Relaxed structures: Li4CoF7

In Li4CoF7, every Co atom was replaced by Mn, Fe or Ni. Each began in the structure of Li4CoF7, and the atoms and the lattice relaxed within its symmetry.

Li4MnF7 (F-43m), spin-polarized, unstable to distortion according to a learned potential, relaxed in PBE (VASP):
{"group": "F-43m", "cell": {"a": 8.38}, "sites": [["F", "4d", 0.25, 0.25, 0.75], ["F", "24f", 0, 0, 0.2358], ["Li", "16e", 0.1266, 0.1266, 0.6266], ["Mn", "4a", 0, 0, 0]]}
